Crystal record: GeSb2STe3 (R3m)

The starting structure is that of GeSb2Te4 (R3m), with 1/4 of the Te replaced by S in one ordered arrangement.

How was it computed?
rev-vdW-DF2: plane-wave DFT (Quantum ESPRESSO), gave the structure
HSE06: hybrid DFT (VASP), at the rev-vdW-DF2 geometry
LDA+SOC: plane-wave DFT (VASP), at the rev-vdW-DF2 geometry
r2SCAN: meta-GGA DFT (VASP), at the rev-vdW-DF2 geometry

Computing times, on virtual CPUs of a shared server
Method | k-points | One run
rev-vdW-DF2 (Quantum ESPRESSO) | 7×7×7 | 2.6 min on 8 CPUs
LDA+SOC (VASP) | 7×7×7 | not given
r2SCAN (VASP) | 7×7×7 | not given
HSE06 (VASP) | 4×4×4 | not given
One run is the wall time to compute the 7-atom cell from scratch, at fixed geometry with those k-points, plus any analysis of its bands, orbitals and charges, which differs between methods.

The HSE06 k-mesh misses a band edge, which was reached by a step of 0.43 eV along the rev-vdW-DF2 bands. The formation energy's elemental references include the S8 molecule. In r2SCAN, the valence edge lies off the points of symmetry and was only roughly located, which at times puts the hole mass 10% or more off.

Where are the atoms?
The crystal is trigonal (R3m). Its primitive cell in extended XYZ format, in Å:
7
Lattice="-4.1839 0 0 2.0919 -3.6233 0 2.0919 1.2078 13.4654" pbc="T T T"
S 0 -2.416 1.807
Ge 2.092 -1.208 9.621
Sb -2.092 -1.208 3.514
Sb 0 0 0.169
Te 0 -2.416 8.164
Te 0 0 5.266
Te 0 0 11.855

Ge has 6 Te at 2.82 to 3.29 Å; Sb has 3 S at 2.92 to 2.96 and 3 Te at 2.98 to 3.00 Å.

What does the calculation predict?
Band gap (eV): rev-vdW-DF2 gives 0.28, HSE06 gives 0.50, LDA+SOC gives 0.00, r2SCAN gives 0.40
Formation energy (eV/atom): rev-vdW-DF2 gives −0.176
Volume per atom (Å³): rev-vdW-DF2 gives 29.16
Harmonic-mean hole mass (m_e): r2SCAN gives 0.09